Relaxed structures: Ba4Au2O

In Ba4Au2O, a fraction x of the Ba atoms was replaced by Sr. Every composition used one cell of 7 atoms with 4 of these sites, and the atoms and the lattice relaxed.

Ba4Au2O (I4/mmm), unstable to distortion according to a learned potential, relaxed in PBEsol (VASP):
{"group": "I4/mmm", "cell": {"a": 5.194, "c": 16.581}, "sites": [["Au", "4e", 0, 0, 0.3693], ["Ba", "4c", 0, 0.5, 0], ["Ba", "4e", 0, 0, 0.1762], ["O", "2a", 0, 0, 0]]}

Ba3SrAu2O (Immm), relaxed in PBEsol (VASP):
{"group": "Immm", "cell": {"a": 4.919, "b": 5.247, "c": 16.639}, "sites": [["Au", "4i", 0, 0, 0.3695], ["Ba", "2d", 0, 0.5, 0], ["Ba", "4i", 0, 0, 0.175], ["O", "2a", 0, 0, 0], ["Sr", "2b", 0, 0.5, 0.5]]}

Ba2Sr2Au2O (I4/mmm), unstable to distortion according to a learned potential, relaxed in PBEsol (VASP):
{"group": "I4/mmm", "cell": {"a": 5.133, "c": 16.258}, "sites": [["Au", "4e", 0, 0, 0.3657], ["Ba", "4c", 0, 0.5, 0], ["O", "2a", 0, 0, 0], ["Sr", "4e", 0, 0, 0.1771]]}

BaSr3Au2O (Immm), unstable to distortion according to a learned potential, relaxed in PBEsol (VASP):
{"group": "Immm", "cell": {"a": 4.89, "b": 5.139, "c": 16.244}, "sites": [["Au", "4i", 0, 0, 0.3659], ["Ba", "2d", 0, 0.5, 0], ["O", "2a", 0, 0, 0], ["Sr", "2b", 0, 0.5, 0.5], ["Sr", "4i", 0, 0, 0.1756]]}

Sr4Au2O (I4/mmm), relaxed in PBEsol (VASP):
{"group": "I4/mmm", "cell": {"a": 4.906, "c": 16.144}, "sites": [["Au", "4e", 0, 0, 0.3676], ["O", "2a", 0, 0, 0], ["Sr", "4c", 0, 0.5, 0], ["Sr", "4e", 0, 0, 0.1745]]}
